Relaxed structures from a DFT study of Mn on W's site in WSe2 (P63/mmc)

They can include metastable forms and reference structures, such as a clean host or a free molecule. Learned potentials proposed many of the starting structures, and made any amorphous part.

A periodic cell (MnSe76W37, charge -1, atomic moments summing to 2.2 μB), relaxed in r2SCAN+rVV10:
114
Lattice="-11.5501 -8.5737 0 -13.2001 5.7158 0 -6.6001 0 -13.1509" pbc="T T T"
Se -16.525 -7.627 -11.469
Se -24.751 -4.77 -11.523
Se -18.169 -4.775 -11.474
Se -14.871 -4.775 -11.514
Se -21.47 -4.748 -11.537
Se -26.39 -1.919 -11.54
Se -23.105 -1.898 -11.525
Se -19.801 -1.888 -11.542
Se -16.504 -1.89 -11.54
Se -13.198 -1.906 -11.52
Se -9.897 -1.894 -11.539
Se -11.536 0.949 -11.542
Se -24.755 0.957 -11.525
Se -21.459 0.954 -11.525
Se -18.146 0.953 -11.524
Se -14.842 0.951 -11.526
Se -19.799 3.786 -11.539
Se -16.487 3.802 -11.543
Se -8.152 1.01 -11.427
W -14.815 -6.702 -9.864
Mn -18.049 -6.601 -9.863
W -26.402 -3.814 -9.864
W -23.106 -3.806 -9.864
W -19.868 -3.763 -9.864
W -16.512 -3.764 -9.864
W -13.208 -3.815 -9.864
W -24.757 -0.952 -9.864
W -18.15 -0.953 -9.864
W -14.855 -0.953 -9.864
W -8.235 -1.01 -9.864
W -21.447 -0.948 -9.864
W -11.539 -0.946 -9.864
W -23.109 1.92 -9.864
W -19.804 1.9 -9.864
W -16.489 1.909 -9.864
W -13.185 1.89 -9.864
W -9.945 1.946 -9.864
W -18.146 4.681 -9.864
Se -16.525 -7.627 -8.258
Se -18.169 -4.774 -8.253
Se -8.153 1.01 -8.3
Se -14.871 -4.775 -8.213
Se -11.555 -4.759 -8.202
Se -21.47 -4.748 -8.19
Se -26.39 -1.919 -8.187
Se -23.104 -1.898 -8.202
Se -19.802 -1.887 -8.185
Se -16.504 -1.89 -8.187
Se -13.198 -1.906 -8.207
Se -9.897 -1.894 -8.188
Se -11.536 0.949 -8.186
Se -21.459 0.954 -8.202
Se -18.146 0.953 -8.204
Se -14.842 0.951 -8.201
Se -19.799 3.787 -8.189
Se -16.488 3.802 -8.184
Se -13.201 3.804 -8.204
Se -18.149 -6.668 -4.952
Se -14.851 -6.669 -4.953
Se -11.55 -6.668 -4.953
Se -23.102 -3.81 -4.952
Se -19.799 -3.811 -4.953
Se -16.501 -3.811 -4.953
Se -13.201 -3.811 -4.952
Se -9.899 -3.811 -4.952
Se -21.451 -0.952 -4.951
Se -18.15 -0.952 -4.952
Se -14.85 -0.953 -4.952
Se -11.55 -0.953 -4.953
Se -8.249 -0.95 -4.954
Se -4.949 -0.951 -4.952
Se -19.801 1.904 -4.951
Se -16.5 1.906 -4.951
Se -13.2 1.907 -4.952
Se -9.897 1.905 -4.954
Se -14.849 4.763 -4.951
W -13.199 -7.62 -3.288
W -21.45 -4.763 -3.289
W -18.15 -4.763 -3.288
W -14.85 -4.763 -3.288
W -11.55 -4.763 -3.288
W -8.25 -4.764 -3.286
W -23.101 -1.904 -3.288
W -19.8 -1.905 -3.288
W -16.5 -1.905 -3.289
W -13.2 -1.905 -3.288
W -9.899 -1.905 -3.289
W -6.6 -1.905 -3.289
W -18.15 0.953 -3.287
W -14.849 0.953 -3.288
W -11.549 0.953 -3.29
W -8.248 0.954 -3.288
W -4.949 0.954 -3.286
W -16.499 3.812 -3.287
W -13.2 3.811 -3.286
Se -14.848 -6.669 -1.622
Se -11.55 -6.668 -1.624
Se -23.1 -3.809 -1.623
Se -19.8 -3.811 -1.625
Se -16.501 -3.81 -1.624
Se -13.2 -3.811 -1.624
Se -9.901 -3.81 -1.623
Se -6.601 -3.81 -1.624
Se -21.451 -0.954 -1.622
Se -18.15 -0.953 -1.624
Se -14.85 -0.953 -1.625
Se -11.549 -0.952 -1.625
Se -8.25 -0.952 -1.625
Se -4.95 -0.953 -1.624
Se -16.499 1.906 -1.624
Se -13.199 1.904 -1.624
Se -9.9 1.906 -1.625
Se -6.6 1.906 -1.623
Se -14.85 4.766 -1.622

A periodic cell (MnSe76W37, charge -3, atomic moments summing to 3.8 μB), relaxed in r2SCAN+rVV10:
114
Lattice="-11.5501 -8.5737 0 -13.2001 5.7158 0 -6.6001 0 -13.1509" pbc="T T T"
Se -16.488 -7.631 -11.491
Se -24.736 -4.769 -11.523
Se -21.438 -4.76 -11.518
Se -14.864 -4.77 -11.514
Se -18.153 -4.731 -11.501
Se -26.379 -1.922 -11.545
Se -23.09 -1.903 -11.524
Se -19.799 -1.875 -11.54
Se -16.501 -1.881 -11.545
Se -13.21 -1.911 -11.524
Se -9.924 -1.913 -11.546
Se -24.756 0.946 -11.523
Se -11.561 0.937 -11.546
Se -21.456 0.965 -11.527
Se -18.147 0.965 -11.523
Se -14.845 0.956 -11.527
Se -8.25 0.95 -11.487
Se -19.797 3.815 -11.52
Se -16.473 3.802 -11.546
Mn -18.196 -6.777 -9.862
W -14.778 -6.679 -9.863
W -26.388 -3.815 -9.863
W -23.089 -3.811 -9.863
W -13.207 -3.817 -9.863
W -19.828 -3.745 -9.864
W -16.475 -3.743 -9.864
W -24.748 -0.968 -9.863
W -11.558 -0.956 -9.863
W -8.289 -1.018 -9.864
W -21.441 -0.933 -9.864
W -18.145 -0.941 -9.864
W -14.862 -0.943 -9.864
W -23.115 1.915 -9.863
W -19.802 1.914 -9.864
W -16.484 1.917 -9.864
W -13.19 1.891 -9.863
W -9.971 1.906 -9.863
W -18.106 4.7 -9.865
Se -16.489 -7.631 -8.236
Se -21.438 -4.759 -8.208
Se -14.865 -4.77 -8.212
Se -11.556 -4.77 -8.203
Se -18.152 -4.729 -8.225
Se -26.379 -1.922 -8.182
Se -23.09 -1.903 -8.203
Se -19.798 -1.875 -8.188
Se -16.501 -1.88 -8.183
Se -13.21 -1.91 -8.203
Se -9.923 -1.913 -8.182
Se -11.562 0.938 -8.18
Se -21.455 0.965 -8.201
Se -18.147 0.965 -8.205
Se -14.845 0.956 -8.201
Se -8.251 0.95 -8.24
Se -19.796 3.815 -8.209
Se -16.474 3.803 -8.182
Se -13.186 3.805 -8.203
Se -18.149 -6.667 -4.96
Se -14.85 -6.668 -4.958
Se -23.101 -3.808 -4.953
Se -19.8 -3.811 -4.96
Se -16.501 -3.812 -4.961
Se -13.2 -3.811 -4.953
Se -21.451 -0.953 -4.952
Se -18.151 -0.953 -4.955
Se -14.848 -0.953 -4.952
Se -11.55 -0.955 -4.952
Se -8.251 -0.953 -4.956
Se -4.949 -0.95 -4.959
Se -19.802 1.904 -4.953
Se -16.499 1.906 -4.953
Se -13.199 1.908 -4.952
Se -9.898 1.907 -4.956
Se -14.849 4.765 -4.953
Se -11.549 -6.667 -4.95
Se -9.901 -3.811 -4.95
W -13.2 -7.619 -3.287
W -21.45 -4.761 -3.287
W -18.148 -4.76 -3.293
W -14.851 -4.762 -3.288
W -11.55 -4.761 -3.283
W -8.252 -4.765 -3.286
W -23.099 -1.905 -3.284
W -19.802 -1.906 -3.288
W -16.501 -1.909 -3.291
W -13.199 -1.908 -3.284
W -9.899 -1.906 -3.286
W -6.598 -1.904 -3.29
W -18.15 0.954 -3.288
W -14.848 0.954 -3.287
W -11.549 0.953 -3.289
W -8.248 0.952 -3.292
W -4.948 0.954 -3.291
W -16.5 3.813 -3.289
W -13.199 3.812 -3.286
Se -14.85 -6.668 -1.621
Se -11.55 -6.668 -1.616
Se -23.099 -3.809 -1.617
Se -19.799 -3.811 -1.623
Se -16.501 -3.81 -1.622
Se -13.199 -3.812 -1.615
Se -9.902 -3.811 -1.615
Se -6.601 -3.81 -1.623
Se -21.451 -0.954 -1.616
Se -18.149 -0.953 -1.625
Se -14.852 -0.953 -1.624
Se -11.549 -0.952 -1.62
Se -8.248 -0.952 -1.624
Se -4.95 -0.951 -1.623
Se -16.499 1.907 -1.624
Se -13.198 1.905 -1.62
Se -9.898 1.905 -1.625
Se -6.599 1.907 -1.627
Se -14.851 4.766 -1.62

A periodic cell (MnSe76W37, charge -2, atomic moments summing to 3 μB), relaxed in r2SCAN+rVV10:
114
Lattice="-11.5501 -8.5737 0 -13.2001 5.7158 0 -6.6001 0 -13.1509" pbc="T T T"
Se -16.444 -7.631 -11.508
Se -24.724 -4.774 -11.52
Se -21.433 -4.757 -11.52
Se -18.133 -4.824 -11.451
Se -14.835 -4.763 -11.516
Se -26.358 -1.924 -11.54
Se -23.073 -1.907 -11.519
Se -19.778 -1.915 -11.521
Se -16.491 -1.914 -11.529
Se -13.196 -1.912 -11.519
Se -9.913 -1.924 -11.54
Se -24.736 0.941 -11.52
Se -18.136 0.948 -11.519
Se -14.835 0.943 -11.524
Se -11.552 0.937 -11.542
Se -21.433 0.953 -11.525
Se -8.252 0.951 -11.496
Se -19.785 3.828 -11.512
Se -16.458 3.791 -11.538
Mn -18.129 -6.924 -9.893
W -14.754 -6.662 -9.859
W -26.374 -3.822 -9.861
W -23.079 -3.816 -9.857
W -13.185 -3.818 -9.857
W -24.729 -0.97 -9.859
W -18.131 -0.96 -9.855
W -14.851 -0.955 -9.859
W -11.542 -0.961 -9.861
W -8.297 -0.973 -9.868
W -21.422 -0.944 -9.859
W -23.089 1.901 -9.861
W -19.787 1.908 -9.863
W -16.478 1.9 -9.861
W -13.182 1.887 -9.86
W -9.956 1.919 -9.86
W -18.076 4.746 -9.868
W -19.823 -3.795 -9.843
W -16.449 -3.784 -9.844
Se -16.458 -7.621 -8.231
Se -21.441 -4.763 -8.187
Se -18.133 -4.771 -8.207
Se -14.828 -4.769 -8.193
Se -11.532 -4.773 -8.198
Se -26.36 -1.925 -8.179
Se -23.074 -1.906 -8.197
Se -19.782 -1.902 -8.186
Se -16.487 -1.903 -8.179
Se -13.193 -1.911 -8.199
Se -9.906 -1.918 -8.186
Se -14.836 0.945 -8.196
Se -11.55 0.936 -8.179
Se -21.431 0.957 -8.197
Se -18.138 0.955 -8.202
Se -8.236 0.962 -8.246
Se -19.786 3.835 -8.224
Se -16.465 3.798 -8.189
Se -13.178 3.799 -8.198
Se -18.149 -6.668 -4.957
Se -14.85 -6.667 -4.952
Se -23.101 -3.809 -4.95
Se -19.799 -3.811 -4.958
Se -16.5 -3.812 -4.958
Se -13.199 -3.811 -4.95
Se -21.451 -0.952 -4.95
Se -18.15 -0.953 -4.953
Se -8.251 -0.952 -4.953
Se -4.95 -0.951 -4.954
Se -19.801 1.906 -4.951
Se -16.499 1.906 -4.951
Se -9.898 1.905 -4.953
Se -11.55 -6.667 -4.948
Se -9.901 -3.811 -4.948
Se -14.848 -0.954 -4.95
Se -11.55 -0.954 -4.949
Se -13.2 1.906 -4.95
Se -14.849 4.764 -4.95
W -13.2 -7.619 -3.285
W -21.449 -4.762 -3.287
W -18.149 -4.762 -3.291
W -14.85 -4.761 -3.286
W -11.55 -4.762 -3.282
W -8.251 -4.763 -3.285
W -23.1 -1.904 -3.284
W -19.8 -1.906 -3.288
W -16.5 -1.908 -3.289
W -13.199 -1.908 -3.283
W -9.899 -1.906 -3.284
W -6.599 -1.904 -3.288
W -18.15 0.953 -3.287
W -14.849 0.953 -3.286
W -11.549 0.953 -3.287
W -8.248 0.952 -3.289
W -4.95 0.954 -3.288
W -16.5 3.812 -3.287
W -13.2 3.811 -3.284
Se -14.85 -6.667 -1.621
Se -11.55 -6.667 -1.617
Se -23.099 -3.81 -1.619
Se -19.798 -3.811 -1.624
Se -16.501 -3.81 -1.622
Se -13.199 -3.812 -1.615
Se -9.901 -3.812 -1.615
Se -6.6 -3.81 -1.622
Se -21.449 -0.953 -1.62
Se -18.149 -0.953 -1.624
Se -14.851 -0.954 -1.622
Se -11.549 -0.952 -1.619
Se -8.248 -0.952 -1.622
Se -4.95 -0.951 -1.623
Se -16.5 1.906 -1.623
Se -13.199 1.906 -1.62
Se -9.898 1.905 -1.624
Se -6.6 1.907 -1.625
Se -14.85 4.765 -1.619

A periodic cell (MnSe76W37, atomic moments summing to 1.3 μB), relaxed in r2SCAN+rVV10:
114
Lattice="-11.5501 -8.5737 0 -13.2001 5.7158 0 -6.6001 0 -13.1509" pbc="T T T"
Se -16.575 -7.617 -11.451
Se -24.754 -4.778 -11.521
Se -21.444 -4.781 -11.522
Se -18.15 -4.76 -11.488
Se -14.867 -4.781 -11.518
Se -26.412 -1.928 -11.533
Se -23.112 -1.922 -11.524
Se -19.803 -1.897 -11.534
Se -16.499 -1.891 -11.537
Se -13.2 -1.919 -11.521
Se -9.904 -1.92 -11.539
Se -24.76 0.937 -11.524
Se -21.465 0.933 -11.523
Se -18.149 0.942 -11.523
Se -14.847 0.947 -11.523
Se -11.544 0.93 -11.534
Se -19.805 3.76 -11.544
Se -16.505 3.801 -11.539
Se -8.168 0.961 -11.439
W -14.842 -6.698 -9.861
Mn -18.138 -6.573 -9.862
W -26.413 -3.824 -9.861
W -23.1 -3.826 -9.861
W -19.811 -3.78 -9.861
W -16.501 -3.772 -9.861
W -13.209 -3.828 -9.861
W -24.766 -0.971 -9.861
W -21.46 -0.97 -9.861
W -18.15 -0.96 -9.861
W -14.85 -0.959 -9.861
W -11.542 -0.965 -9.861
W -8.235 -1.043 -9.861
W -23.115 1.898 -9.861
W -19.808 1.883 -9.861
W -16.497 1.906 -9.861
W -13.191 1.888 -9.861
W -9.916 1.881 -9.861
W -18.177 4.673 -9.861
Se -16.575 -7.617 -8.271
Se -8.168 0.961 -8.284
Se -21.444 -4.781 -8.201
Se -18.15 -4.761 -8.235
Se -14.867 -4.781 -8.204
Se -11.559 -4.779 -8.198
Se -26.412 -1.928 -8.188
Se -23.111 -1.922 -8.198
Se -19.803 -1.897 -8.188
Se -16.499 -1.892 -8.185
Se -13.2 -1.919 -8.201
Se -9.904 -1.92 -8.183
Se -21.465 0.933 -8.199
Se -18.149 0.942 -8.199
Se -14.847 0.947 -8.199
Se -11.544 0.931 -8.188
Se -19.804 3.76 -8.178
Se -16.505 3.801 -8.183
Se -13.203 3.796 -8.201
Se -14.851 -6.67 -4.951
Se -11.55 -6.669 -4.951
Se -13.201 -3.811 -4.95
Se -11.55 -0.952 -4.95
Se -8.249 -0.95 -4.952
Se -4.95 -0.951 -4.95
Se -9.898 1.905 -4.952
Se -18.149 -6.668 -4.949
Se -23.101 -3.811 -4.949
Se -19.799 -3.811 -4.95
Se -16.501 -3.811 -4.95
Se -9.899 -3.811 -4.95
Se -21.45 -0.952 -4.949
Se -18.15 -0.952 -4.948
Se -14.85 -0.953 -4.95
Se -19.801 1.904 -4.949
Se -16.5 1.906 -4.949
Se -13.2 1.906 -4.949
Se -14.85 4.763 -4.949
W -13.199 -7.621 -3.287
W -21.45 -4.763 -3.286
W -18.149 -4.764 -3.285
W -14.849 -4.764 -3.286
W -11.549 -4.763 -3.288
W -8.25 -4.764 -3.285
W -23.1 -1.905 -3.287
W -19.8 -1.905 -3.285
W -16.499 -1.906 -3.286
W -13.199 -1.906 -3.287
W -9.899 -1.905 -3.288
W -6.6 -1.905 -3.288
W -18.15 0.953 -3.286
W -14.85 0.953 -3.286
W -11.549 0.953 -3.287
W -8.249 0.954 -3.286
W -4.949 0.953 -3.285
W -16.5 3.811 -3.286
W -13.2 3.811 -3.285
Se -14.847 -6.67 -1.621
Se -11.55 -6.668 -1.624
Se -23.1 -3.809 -1.621
Se -19.8 -3.811 -1.623
Se -16.499 -3.811 -1.623
Se -13.198 -3.811 -1.623
Se -9.901 -3.81 -1.622
Se -6.6 -3.81 -1.622
Se -21.452 -0.954 -1.62
Se -18.15 -0.952 -1.623
Se -14.85 -0.953 -1.623
Se -11.549 -0.952 -1.625
Se -8.249 -0.952 -1.624
Se -4.95 -0.953 -1.623
Se -16.499 1.906 -1.622
Se -13.2 1.904 -1.623
Se -9.9 1.905 -1.623
Se -6.599 1.905 -1.621
Se -14.85 4.766 -1.621

A periodic cell (MnSe76W37, charge -2, atomic moments summing to 3 μB), relaxed in r2SCAN+rVV10:
114
Lattice="-11.5501 -8.5737 0 -13.2001 5.7158 0 -6.6001 0 -13.1509" pbc="T T T"
Se -16.529 -7.603 -11.459
Se -24.745 -4.766 -11.523
Se -21.452 -4.757 -11.526
Se -18.149 -4.794 -11.46
Se -14.846 -4.762 -11.524
Se -26.388 -1.916 -11.546
Se -23.096 -1.901 -11.523
Se -19.794 -1.889 -11.544
Se -16.503 -1.891 -11.548
Se -13.203 -1.904 -11.524
Se -9.915 -1.907 -11.545
Se -11.555 0.943 -11.546
Se -24.75 0.95 -11.525
Se -21.454 0.957 -11.524
Se -18.147 0.958 -11.521
Se -14.848 0.953 -11.525
Se -8.217 0.972 -11.458
Se -19.799 3.807 -11.528
Se -16.484 3.811 -11.545
Mn -18.149 -6.66 -9.863
W -14.782 -6.661 -9.864
W -26.393 -3.809 -9.864
W -23.095 -3.807 -9.863
W -19.84 -3.758 -9.863
W -16.458 -3.755 -9.864
W -13.197 -3.809 -9.863
W -24.753 -0.962 -9.863
W -14.864 -0.95 -9.863
W -11.553 -0.951 -9.863
W -8.273 -1.014 -9.864
W -21.436 -0.944 -9.863
W -18.143 -0.949 -9.864
W -23.11 1.918 -9.863
W -19.799 1.912 -9.864
W -16.489 1.921 -9.864
W -13.19 1.892 -9.863
W -9.963 1.918 -9.863
W -18.126 4.704 -9.865
Se -16.532 -7.601 -8.273
Se -18.149 -4.792 -8.265
Se -8.217 0.972 -8.27
Se -21.453 -4.757 -8.2
Se -14.846 -4.762 -8.203
Se -11.55 -4.765 -8.201
Se -26.388 -1.916 -8.181
Se -23.095 -1.901 -8.203
Se -19.793 -1.889 -8.184
Se -16.503 -1.891 -8.179
Se -13.203 -1.904 -8.202
Se -9.914 -1.907 -8.182
Se -11.556 0.944 -8.18
Se -21.453 0.957 -8.203
Se -18.147 0.958 -8.206
Se -14.848 0.953 -8.202
Se -19.798 3.808 -8.201
Se -16.485 3.812 -8.183
Se -13.196 3.808 -8.204
Se -18.149 -6.668 -4.958
Se -14.85 -6.669 -4.957
Se -11.55 -6.667 -4.953
Se -23.101 -3.809 -4.953
Se -19.799 -3.811 -4.957
Se -16.5 -3.811 -4.958
Se -13.199 -3.811 -4.954
Se -9.899 -3.811 -4.953
Se -21.45 -0.952 -4.953
Se -18.15 -0.952 -4.954
Se -14.848 -0.953 -4.953
Se -11.549 -0.953 -4.955
Se -8.25 -0.951 -4.958
Se -4.949 -0.95 -4.958
Se -19.801 1.905 -4.954
Se -16.5 1.907 -4.953
Se -13.199 1.908 -4.953
Se -9.898 1.906 -4.959
Se -14.849 4.764 -4.953
W -13.201 -7.62 -3.287
W -21.451 -4.763 -3.289
W -18.15 -4.764 -3.29
W -14.85 -4.764 -3.288
W -11.55 -4.764 -3.286
W -8.251 -4.765 -3.285
W -23.101 -1.905 -3.286
W -19.802 -1.906 -3.287
W -16.501 -1.907 -3.289
W -13.199 -1.907 -3.286
W -9.899 -1.906 -3.288
W -6.6 -1.905 -3.29
W -18.151 0.953 -3.288
W -14.85 0.952 -3.288
W -11.549 0.952 -3.29
W -8.249 0.952 -3.291
W -4.95 0.953 -3.289
W -16.5 3.812 -3.288
W -13.201 3.812 -3.285
Se -14.849 -6.668 -1.618
Se -11.55 -6.668 -1.617
Se -23.099 -3.808 -1.618
Se -19.799 -3.811 -1.622
Se -16.5 -3.811 -1.622
Se -13.199 -3.811 -1.618
Se -9.901 -3.81 -1.618
Se -6.599 -3.809 -1.621
Se -21.451 -0.953 -1.616
Se -18.149 -0.952 -1.622
Se -14.85 -0.953 -1.622
Se -11.548 -0.952 -1.621
Se -8.248 -0.952 -1.623
Se -4.95 -0.951 -1.621
Se -16.499 1.907 -1.622
Se -13.198 1.905 -1.621
Se -9.899 1.906 -1.624
Se -6.599 1.906 -1.623
Se -14.85 4.766 -1.618

A periodic cell (MnSe36W17, charge +1), relaxed in HSE06:
54
Lattice="9.9001 0 0 4.95 8.5737 0 0 0 13.1509" pbc="T T T"
Se 4.964 0.96 1.638
Se 3.307 3.816 1.633
Se 6.619 3.82 1.633
Se 4.966 6.681 1.633
Se 8.272 6.683 1.615
Se 11.561 6.679 1.635
Se 1.596 0.987 1.703
Se 8.336 1.001 1.704
Se 9.903 3.751 1.702
W 3.304 1.908 3.287
W 6.612 1.911 3.288
Mn 9.908 1.91 3.287
W 4.957 4.766 3.287
W 8.252 4.79 3.287
W 11.555 4.767 3.286
W 6.624 7.607 3.286
W 9.908 7.625 3.287
W 13.21 7.624 3.287
Se 1.595 0.988 4.87
Se 4.963 0.959 4.936
Se 8.334 0.999 4.873
Se 9.904 3.748 4.87
Se 3.307 3.815 4.94
Se 6.619 3.82 4.942
Se 4.967 6.68 4.941
Se 11.561 6.677 4.939
Se 8.273 6.682 4.959
Se 3.311 1.911 8.212
Se 6.613 1.911 8.212
Se 9.912 1.912 8.214
Se 4.962 4.77 8.215
Se 8.263 4.77 8.212
Se 11.561 4.77 8.212
Se 6.612 7.629 8.213
Se 9.912 7.628 8.214
Se 13.212 7.629 8.212
W 1.667 0.965 9.863
W 4.967 0.965 9.863
W 8.267 0.965 9.863
W 3.316 3.821 9.863
W 6.619 3.821 9.863
W 9.917 3.822 9.862
W 4.967 6.682 9.863
W 8.267 6.68 9.863
W 11.568 6.68 9.863
Se 3.312 1.911 11.514
Se 6.613 1.911 11.513
Se 9.912 1.912 11.511
Se 4.962 4.769 11.511
Se 8.263 4.769 11.513
Se 11.561 4.77 11.513
Se 6.612 7.629 11.513
Se 9.913 7.628 11.511
Se 13.212 7.629 11.513

A periodic cell (MnSe36W17, net moment 1 μB), relaxed in HSE06:
54
Lattice="9.9001 0 0 4.95 8.5737 0 0 0 13.1509" pbc="T T T"
Se 4.959 0.944 1.605
Se 6.617 3.81 1.648
Se 4.958 6.639 1.622
Se 8.267 6.701 1.598
Se 11.546 6.701 1.601
Se 1.619 0.954 1.703
Se 8.314 0.972 1.718
Se 3.287 3.801 1.654
Se 9.903 3.847 1.677
W 3.349 1.875 3.289
W 6.556 1.896 3.289
Mn 9.93 1.989 3.288
W 4.951 4.756 3.289
W 11.556 4.843 3.289
W 8.231 4.851 3.288
W 6.601 7.529 3.288
W 13.208 7.541 3.287
W 9.903 7.635 3.288
Se 1.62 0.954 4.875
Se 8.315 0.971 4.859
Se 3.287 3.801 4.923
Se 6.618 3.81 4.929
Se 9.904 3.849 4.9
Se 4.959 0.942 4.972
Se 4.957 6.639 4.954
Se 8.267 6.701 4.979
Se 11.549 6.702 4.976
Se 3.311 1.911 8.211
Se 6.613 1.911 8.211
Se 9.912 1.912 8.211
Se 4.962 4.767 8.212
Se 8.262 4.769 8.212
Se 11.562 4.769 8.211
Se 6.611 7.628 8.212
Se 9.913 7.629 8.214
Se 13.213 7.628 8.211
W 1.665 0.964 9.863
W 4.967 0.965 9.863
W 8.268 0.964 9.863
W 3.316 3.82 9.863
W 6.617 3.82 9.863
W 9.917 3.821 9.863
W 4.967 6.678 9.863
W 8.266 6.679 9.863
W 11.569 6.679 9.863
Se 3.311 1.911 11.515
Se 6.614 1.91 11.515
Se 9.912 1.912 11.514
Se 4.961 4.767 11.514
Se 8.262 4.769 11.513
Se 11.562 4.769 11.514
Se 6.611 7.628 11.513
Se 9.914 7.628 11.511
Se 13.213 7.628 11.514

A periodic cell (MnSe36W17, charge -1, net moment 2 μB), relaxed in HSE06:
54
Lattice="9.9001 0 0 4.95 8.5737 0 0 0 13.1509" pbc="T T T"
Se 4.978 0.942 1.593
Se 6.584 3.823 1.631
Se 4.951 6.641 1.623
Se 8.267 6.682 1.621
Se 11.551 6.701 1.601
Se 1.628 0.949 1.696
Se 8.335 1.003 1.724
Se 3.267 3.793 1.656
Se 9.884 3.808 1.685
W 3.358 1.852 3.284
W 6.541 1.937 3.286
Mn 9.977 1.968 3.284
W 4.933 4.751 3.284
W 8.192 4.802 3.285
W 11.529 4.834 3.284
W 6.596 7.547 3.283
W 9.915 7.636 3.284
W 13.212 7.551 3.282
Se 8.336 1.002 4.845
Se 1.627 0.95 4.871
Se 3.267 3.793 4.912
Se 6.583 3.824 4.939
Se 9.884 3.809 4.884
Se 4.95 6.642 4.942
Se 8.265 6.684 4.946
Se 4.976 0.94 4.976
Se 11.554 6.702 4.966
Se 3.297 1.903 8.208
Se 6.6 1.903 8.208
Se 9.898 1.904 8.208
Se 4.946 4.76 8.209
Se 8.248 4.761 8.209
Se 11.547 4.761 8.208
Se 6.597 7.62 8.209
Se 9.899 7.621 8.211
Se 13.199 7.621 8.208
W 1.652 0.956 9.86
W 4.954 0.958 9.86
W 8.255 0.957 9.86
W 3.301 3.812 9.86
W 6.603 3.813 9.86
W 9.903 3.813 9.86
W 4.952 6.671 9.86
W 8.253 6.672 9.86
W 11.555 6.672 9.86
Se 3.296 1.902 11.512
Se 6.6 1.903 11.512
Se 9.898 1.903 11.512
Se 4.946 4.76 11.511
Se 8.248 4.761 11.511
Se 11.547 4.761 11.512
Se 6.597 7.62 11.511
Se 9.899 7.62 11.509
Se 13.199 7.621 11.512

A periodic cell (MnSe36W17, charge -2, net moment 3 μB), relaxed in HSE06:
54
Lattice="9.9001 0 0 4.95 8.5737 0 0 0 13.1509" pbc="T T T"
Se 1.739 0.913 1.617
Se 4.99 0.919 1.574
Se 8.244 0.938 1.639
Se 3.317 3.809 1.621
Se 6.615 3.825 1.606
Se 8.309 6.633 1.592
Se 11.553 6.638 1.576
Se 4.984 6.684 1.631
Se 9.914 3.752 1.674
Mn 9.928 1.653 3.225
W 3.398 1.895 3.259
W 6.547 1.926 3.259
W 4.969 4.758 3.26
W 8.227 4.772 3.272
W 11.588 4.791 3.272
W 6.709 7.583 3.253
W 9.934 7.586 3.261
W 13.148 7.568 3.254
Se 1.723 0.926 4.882
Se 4.988 0.918 4.944
Se 8.265 0.951 4.852
Se 3.323 3.805 4.904
Se 6.608 3.82 4.92
Se 9.913 3.802 4.903
Se 4.984 6.692 4.88
Se 8.301 6.65 4.932
Se 11.562 6.654 4.947
Se 3.299 1.903 8.18
Se 6.6 1.904 8.181
Se 9.899 1.903 8.178
Se 4.948 4.763 8.179
Se 8.251 4.759 8.176
Se 11.547 4.759 8.175
Se 6.599 7.618 8.18
Se 9.9 7.619 8.182
Se 13.199 7.62 8.18
W 1.654 0.955 9.833
W 4.955 0.957 9.835
W 8.256 0.956 9.834
W 3.302 3.814 9.833
W 6.605 3.815 9.833
W 9.904 3.813 9.832
W 4.954 6.671 9.834
W 8.254 6.667 9.833
W 11.555 6.667 9.833
Se 3.298 1.903 11.487
Se 6.601 1.904 11.486
Se 9.9 1.903 11.488
Se 4.948 4.761 11.487
Se 8.251 4.758 11.489
Se 11.546 4.758 11.489
Se 6.601 7.618 11.486
Se 9.9 7.616 11.484
Se 13.199 7.619 11.486

A periodic cell (MnSe36W17, charge -3, net moment 4 μB), relaxed in HSE06:
54
Lattice="9.9001 0 0 4.95 8.5737 0 0 0 13.1509" pbc="T T T"
Se 4.966 0.94 1.579
Se 6.605 3.825 1.641
Se 4.962 6.662 1.64
Se 8.268 6.687 1.622
Se 11.543 6.691 1.593
Se 1.676 0.941 1.657
Se 8.248 0.954 1.677
Se 3.283 3.807 1.652
Se 9.896 3.849 1.654
Mn 9.852 1.812 3.289
W 3.378 1.877 3.282
W 6.514 1.911 3.286
W 4.945 4.759 3.284
W 8.234 4.817 3.282
W 11.554 4.84 3.285
W 13.167 7.548 3.283
W 6.632 7.574 3.285
W 9.91 7.635 3.283
Se 1.672 0.94 4.905
Se 8.245 0.954 4.893
Se 3.283 3.807 4.915
Se 6.607 3.827 4.925
Se 9.899 3.848 4.917
Se 4.96 6.661 4.93
Se 8.269 6.685 4.945
Se 4.961 0.939 4.988
Se 11.545 6.694 4.975
Se 3.299 1.907 8.203
Se 6.602 1.905 8.204
Se 9.901 1.91 8.204
Se 4.95 4.765 8.203
Se 8.251 4.764 8.202
Se 11.548 4.763 8.201
Se 6.598 7.621 8.203
Se 9.901 7.623 8.207
Se 13.201 7.625 8.203
W 1.657 0.957 9.858
W 4.955 0.962 9.86
W 8.257 0.959 9.86
W 3.303 3.816 9.86
W 6.606 3.815 9.86
W 9.904 3.821 9.861
W 4.954 6.675 9.86
W 8.251 6.671 9.86
W 11.558 6.671 9.86
Se 3.298 1.906 11.518
Se 6.603 1.905 11.517
Se 9.903 1.907 11.516
Se 4.95 4.764 11.517
Se 8.249 4.763 11.518
Se 11.549 4.763 11.519
Se 6.6 7.623 11.516
Se 9.901 7.622 11.513
Se 13.2 7.625 11.516
